Relaxed structures: ZnGaAlS4

In ZnGaAlS4, a fraction x of the S atoms was replaced by O. Every composition used one cell of 7 atoms with 4 of these sites, and the atoms and the lattice relaxed.

ZnGaAlS4 (I-4), relaxed in r2SCAN+D3(BJ):
{"group": "I-4", "cell": {"a": 5.27, "c": 10.333}, "sites": [["Al", "2b", 0, 0, 0.5], ["Ga", "2d", 0, 0.5, 0.75], ["S", "8g", 0.2384, 0.2494, 0.3706], ["Zn", "2a", 0, 0, 0]]}

ZnGaAlS3O (P1), relaxed in PBEsol:
7
Lattice="-2.4202 2.5758 4.9642 2.586 -2.3843 4.9512 2.5381 2.5024 -4.8668" pbc="T T T"
S 1.417 1.284 -1.225
Al 2.743 2.478 0.194
O 3.614 1.25 1.137
Ga 2.713 0.226 2.437
S 1.321 1.437 3.748
Zn 2.514 -2.294 5.028
S -1.103 1.328 6.342

ZnGaAlS3O (P1), relaxed in r2SCAN:
7
Lattice="-2.4456 2.5928 4.9783 2.6073 -2.3972 4.961 2.5638 2.5154 -4.8792" pbc="T T T"
S 1.413 1.315 -1.215
Al 2.765 2.486 0.193
O 3.624 1.252 1.13
Ga 2.739 0.229 2.435
S 1.351 1.414 3.773
Zn 2.524 -2.301 5.044
S -1.087 1.351 6.337

ZnGaAlS3O (P1), relaxed in HISS:
7
Lattice="-2.429 2.5942 4.9619 2.6089 -2.3788 4.9439 2.5586 2.5084 -4.8528" pbc="T T T"
S 1.409 1.334 -1.198
Al 2.768 2.49 0.202
O 3.608 1.247 1.123
Ga 2.739 0.238 2.428
S 1.371 1.412 3.771
Zn 2.524 -2.284 5.027
S -1.056 1.366 6.319

ZnGaAlS2O2 (C2), relaxed in PBEsol:
{"group": "C2", "cell": {"a": 6.743, "b": 9.212, "c": 4.885, "beta": 131.5}, "sites": [["Al", "2a", 0, 0.4773, 0], ["Ga", "2b", 0, 0.2664, 0.5], ["O", "4c", 0.1903, 0.3846, 0.9202], ["S", "4c", 0.2259, 0.6283, 0.4904], ["Zn", "2a", 0, 0.9806, 0]]}

ZnGaAlS2O2 (C2), relaxed in r2SCAN:
{"group": "C2", "cell": {"a": 6.774, "b": 9.227, "c": 4.889, "beta": 131.24}, "sites": [["Al", "2a", 0, 0.4778, 0], ["Ga", "2b", 0, 0.2676, 0.5], ["O", "4c", 0.186, 0.3856, 0.9157], ["S", "4c", 0.2297, 0.6272, 0.4896], ["Zn", "2a", 0, 0.979, 0]]}

ZnGaAlS2O2 (C2), relaxed in r2SCAN+D3(BJ):
{"group": "C2", "cell": {"a": 6.758, "b": 9.154, "c": 4.872, "beta": 131.36}, "sites": [["Al", "2a", 0, 0.4779, 0], ["Ga", "2b", 0, 0.2671, 0.5], ["O", "4c", 0.188, 0.3851, 0.9189], ["S", "4c", 0.2283, 0.6283, 0.4902], ["Zn", "2a", 0, 0.9782, 0]]}

ZnGaAlS2O2 (C2), relaxed in HISS:
{"group": "C2", "cell": {"a": 6.727, "b": 9.256, "c": 4.869, "beta": 131.01}, "sites": [["Al", "2a", 0, 0.4778, 0], ["Ga", "2b", 0, 0.2681, 0.5], ["O", "4c", 0.1828, 0.3863, 0.91], ["S", "4c", 0.2312, 0.6261, 0.4882], ["Zn", "2a", 0, 0.9794, 0]]}

ZnGaAlSO3 (P1), relaxed in PBEsol:
7
Lattice="-2.1354 2.1132 4.411 2.4636 -2.3359 4.6915 2.2748 2.4749 -4.5245" pbc="T T T"
S 1.363 1.111 -1.333
Zn 4.682 0.122 0.254
O 3.272 1.21 1.128
Ga 2.349 0.098 2.305
O 1.432 0.884 3.701
Al 0.228 -0.02 4.641
O -0.767 1.141 5.537

ZnGaAlSO3 (P1), relaxed in r2SCAN:
7
Lattice="-2.1452 2.1161 4.4021 2.4872 -2.3349 4.686 2.2854 2.4741 -4.5132" pbc="T T T"
S 1.357 1.134 -1.319
Zn 4.716 0.108 0.273
O 3.284 1.206 1.119
Ga 2.364 0.105 2.299
O 1.452 0.875 3.701
Al 0.242 -0.017 4.631
O -0.744 1.145 5.52

ZnGaAlSO3 (P1), relaxed in HISS:
7
Lattice="-2.1382 2.1093 4.3808 2.4822 -2.3334 4.6678 2.2835 2.4779 -4.4944" pbc="T T T"
S 1.348 1.15 -1.309
Zn 4.704 0.106 0.274
O 3.267 1.2 1.11
Ga 2.361 0.108 2.287
O 1.461 0.858 3.691
Al 0.247 -0.019 4.614
O -0.727 1.153 5.488

ZnGaAlO4 (I-4), relaxed in HSE06:
{"group": "I-4", "cell": {"a": 4.495, "c": 8.669}, "sites": [["Al", "2b", 0, 0, 0.5], ["Ga", "2d", 0, 0.5, 0.75], ["O", "8g", 0.2002, 0.7412, 0.6134], ["Zn", "2a", 0, 0, 0]]}

ZnGaAlO4 (I-4), relaxed in r2SCAN+D3(BJ):
{"group": "I-4", "cell": {"a": 4.459, "c": 8.623}, "sites": [["Al", "2b", 0, 0, 0.5], ["Ga", "2d", 0, 0.5, 0.75], ["O", "8g", 0.2047, 0.744, 0.6148], ["Zn", "2a", 0, 0, 0]]}

ZnGaAlO4 (I-4), relaxed in HISS:
{"group": "I-4", "cell": {"a": 4.473, "c": 8.62}, "sites": [["Al", "2b", 0, 0, 0.5], ["Ga", "2d", 0, 0.5, 0.75], ["O", "8g", 0.1996, 0.7399, 0.6131], ["Zn", "2a", 0, 0, 0]]}
